Relaxed structures: Zr4Zn3Al

Films of Zr4Zn3Al with (110) faces were cut to different thicknesses. Each has the bulk's composition, and bare surfaces. The in-plane lattice was held at the bulk's, and all atoms relaxed.

The (110) surface of Zr4Zn3Al (P4/mmm), 4.3 Å film, relaxed in r2SCAN:
16
Lattice="15.206 0 0 0 4.4182 0 0 0 15.1562" pbc="T T F"
Zr 5.839 2.209 6.257
Zr 9.367 2.209 6.257
Zr 2.172 2.209 6.5
Zr 13.034 2.209 6.5
Zn 4.032 0 6.604
Al 7.603 0 6.602
Zn 11.174 0 6.604
Zn 0 0 6.849
Zn 0 2.209 8.307
Zn 4.032 2.209 8.552
Al 7.603 2.209 8.554
Zn 11.174 2.209 8.552
Zr 2.172 0 8.656
Zr 13.034 0 8.656
Zr 5.839 0 8.899
Zr 9.367 0 8.899

The (110) surface of Zr4Zn3Al (P4/mmm), 4.3 Å film, relaxed in PBEsol:
16
Lattice="15.4919 0 0 0 4.3124 0 0 0 15.1562" pbc="T T F"
Zr 1.952 2.156 6.522
Zr 5.842 2.156 6.453
Zr 9.65 2.156 6.453
Zr 13.54 2.156 6.522
Al 7.746 0 6.581
Zn 0 0 6.679
Zn 3.891 0 6.697
Zn 11.6 0 6.697
Zn 0 2.156 8.477
Zn 3.891 2.156 8.459
Zn 11.6 2.156 8.459
Zr 1.952 0 8.634
Zr 13.54 0 8.634
Al 7.746 2.156 8.575
Zr 5.842 0 8.703
Zr 9.65 0 8.703

The (110) surface of Zr4Zn3Al (P4/mmm), 6.5 Å film, relaxed in r2SCAN:
24
Lattice="15.206 0 0 0 4.4182 0 0 0 17.3123" pbc="T T F"
Zn 0 0 6.481
Zn 3.745 0 6.485
Al 7.603 0 6.463
Zn 11.461 0 6.485
Zr 1.876 2.209 6.523
Zr 5.652 2.209 6.477
Zr 9.554 2.209 6.477
Zr 13.33 2.209 6.523
Zr 1.882 0 8.656
Zr 5.656 0 8.656
Zr 9.55 0 8.656
Zr 13.324 0 8.656
Zn 0 2.209 8.656
Zn 3.765 2.209 8.656
Al 7.603 2.209 8.656
Zn 11.441 2.209 8.656
Zn 0 0 10.832
Zn 3.745 0 10.827
Al 7.603 0 10.849
Zn 11.461 0 10.827
Zr 1.876 2.209 10.789
Zr 5.652 2.209 10.835
Zr 9.554 2.209 10.835
Zr 13.33 2.209 10.789

The (110) surface of Zr4Zn3Al (P4/mmm), 6.5 Å film, relaxed in PBEsol:
24
Lattice="15.4919 0 0 0 4.3124 0 0 0 17.3123" pbc="T T F"
Al 7.746 0 6.495
Zr 5.755 2.156 6.521
Zr 9.737 2.156 6.521
Zn 0 0 6.566
Zn 3.832 0 6.561
Zn 11.66 0 6.561
Zr 1.912 2.156 6.557
Zr 13.58 2.156 6.557
Zr 1.924 0 8.656
Zr 5.778 0 8.656
Zr 9.714 0 8.656
Zr 13.568 0 8.656
Zn 0 2.156 8.656
Zn 3.84 2.156 8.656
Al 7.746 2.156 8.656
Zn 11.652 2.156 8.656
Zn 0 0 10.746
Zn 3.832 0 10.751
Al 7.746 0 10.817
Zn 11.66 0 10.751
Zr 1.912 2.156 10.755
Zr 5.755 2.156 10.791
Zr 9.737 2.156 10.791
Zr 13.58 2.156 10.755

The (110) surface of Zr4Zn3Al (P4/mmm), 8.6 Å film, relaxed in r2SCAN:
32
Lattice="15.206 0 0 0 4.4182 0 0 0 19.4685" pbc="T T F"
Al 7.603 0 6.428
Zr 5.698 2.209 6.393
Zr 9.508 2.209 6.393
Zn 0 0 6.533
Zn 3.775 0 6.514
Zn 11.431 0 6.514
Zr 1.903 2.209 6.451
Zr 13.303 2.209 6.451
Zn 0 2.209 8.545
Zn 3.77 2.209 8.544
Zn 11.436 2.209 8.544
Al 7.603 2.209 8.565
Zr 1.891 0 8.682
Zr 5.658 0 8.665
Zr 9.548 0 8.665
Zr 13.315 0 8.682
Zr 1.891 2.209 10.787
Zr 5.658 2.209 10.803
Zr 9.548 2.209 10.803
Zr 13.315 2.209 10.787
Zn 0 0 10.924
Zn 3.77 0 10.925
Al 7.603 0 10.903
Zn 11.436 0 10.925
Zn 0 2.209 12.936
Zr 1.903 0 13.018
Zr 13.303 0 13.018
Zn 3.775 2.209 12.954
Al 7.603 2.209 13.04
Zn 11.431 2.209 12.954
Zr 5.698 0 13.076
Zr 9.508 0 13.076

The (110) surface of Zr4Zn3Al (P4/mmm), 8.6 Å film, relaxed in PBEsol:
32
Lattice="15.4919 0 0 0 4.3124 0 0 0 19.4685" pbc="T T F"
Al 7.746 0 6.52
Zr 1.921 2.156 6.513
Zr 5.767 2.156 6.485
Zr 9.724 2.156 6.485
Zr 13.571 2.156 6.513
Zn 0 0 6.605
Zn 3.832 0 6.607
Zn 11.66 0 6.607
Zn 0 2.156 8.571
Zn 3.83 2.156 8.575
Al 7.746 2.156 8.572
Zn 11.662 2.156 8.575
Zr 1.913 0 8.696
Zr 5.758 0 8.684
Zr 9.734 0 8.684
Zr 13.579 0 8.696
Zr 1.913 2.156 10.772
Zr 5.758 2.156 10.784
Zr 9.734 2.156 10.784
Zr 13.579 2.156 10.772
Zn 0 0 10.897
Zn 3.83 0 10.894
Al 7.746 0 10.896
Zn 11.662 0 10.894
Zn 0 2.156 12.864
Zn 3.832 2.156 12.862
Al 7.746 2.156 12.948
Zn 11.66 2.156 12.862
Zr 1.921 0 12.955
Zr 5.767 0 12.984
Zr 9.724 0 12.984
Zr 13.571 0 12.955

The (110) surface of Zr4Zn3Al (P4/mmm), 10.8 Å film, relaxed in r2SCAN:
40
Lattice="15.206 0 0 0 4.4182 0 0 0 21.6247" pbc="T T F"
Zr 1.799 2.209 6.334
Zr 13.407 2.209 6.334
Zn 0 0 6.385
Zr 5.608 2.209 6.436
Zr 9.598 2.209 6.436
Zn 3.69 0 6.486
Al 7.603 0 6.479
Zn 11.516 0 6.486
Zn 0 2.209 8.549
Zn 3.707 2.209 8.546
Al 7.603 2.209 8.537
Zn 11.499 2.209 8.546
Zr 1.848 0 8.611
Zr 5.631 0 8.649
Zr 9.575 0 8.649
Zr 13.358 0 8.611
Zn 0 0 10.812
Zn 3.701 0 10.812
Al 7.603 0 10.812
Zn 11.505 0 10.812
Zr 1.855 2.209 10.812
Zr 5.616 2.209 10.812
Zr 9.59 2.209 10.812
Zr 13.351 2.209 10.812
Zr 1.848 0 13.014
Zr 5.631 0 12.976
Zr 9.575 0 12.976
Zr 13.358 0 13.014
Zn 0 2.209 13.075
Zn 3.707 2.209 13.079
Al 7.603 2.209 13.088
Zn 11.499 2.209 13.079
Zn 3.69 0 15.139
Al 7.603 0 15.145
Zn 11.516 0 15.139
Zn 0 0 15.24
Zr 5.608 2.209 15.189
Zr 9.598 2.209 15.189
Zr 1.799 2.209 15.29
Zr 13.407 2.209 15.29

The (110) surface of Zr4Zn3Al (P4/mmm), 10.8 Å film, relaxed in PBEsol:
40
Lattice="15.4919 0 0 0 4.3124 0 0 0 21.6247" pbc="T T F"
Al 7.746 0 6.546
Zr 1.902 2.156 6.523
Zr 5.742 2.156 6.505
Zr 9.75 2.156 6.505
Zr 13.59 2.156 6.523
Zn 0 0 6.566
Zn 3.814 0 6.587
Zn 11.678 0 6.587
Zn 0 2.156 8.625
Zn 3.818 2.156 8.62
Al 7.746 2.156 8.581
Zn 11.674 2.156 8.62
Zr 1.909 0 8.677
Zr 5.746 0 8.675
Zr 9.746 0 8.675
Zr 13.583 0 8.677
Zn 0 0 10.812
Zn 3.814 0 10.812
Al 7.746 0 10.812
Zn 11.678 0 10.812
Zr 1.908 2.156 10.812
Zr 5.743 2.156 10.812
Zr 9.749 2.156 10.812
Zr 13.584 2.156 10.812
Zr 1.909 0 12.948
Zr 5.746 0 12.949
Zr 9.746 0 12.949
Zr 13.583 0 12.948
Zn 0 2.156 13
Zn 3.818 2.156 13.005
Al 7.746 2.156 13.044
Zn 11.674 2.156 13.005
Zn 3.814 0 15.037
Zn 11.678 0 15.037
Zn 0 0 15.058
Al 7.746 0 15.078
Zr 1.902 2.156 15.102
Zr 5.742 2.156 15.12
Zr 9.75 2.156 15.12
Zr 13.59 2.156 15.102
